Relaxed structures: CsBSe3

In CsBSe3, a fraction x of the B atoms was replaced by Ga. Every composition used one cell of 20 atoms with 4 of these sites, and the atoms and the lattice relaxed.

CsGaSe3 (P21/c), relaxed in PBE (GPAW):
{"group": "P2_1/c", "cell": {"a": 7.943, "b": 13.296, "c": 6.978, "beta": 104.86}, "sites": [["Cs", "4e", 0.2494, 0.0806, 0.718], ["Ga", "4e", 0.3127, 0.7301, 0.8317], ["Se", "4e", 0.0531, 0.673, 0.3504], ["Se", "4e", 0.1975, 0.5793, 0.6388], ["Se", "4e", 0.4895, 0.6758, 0.1526]]}
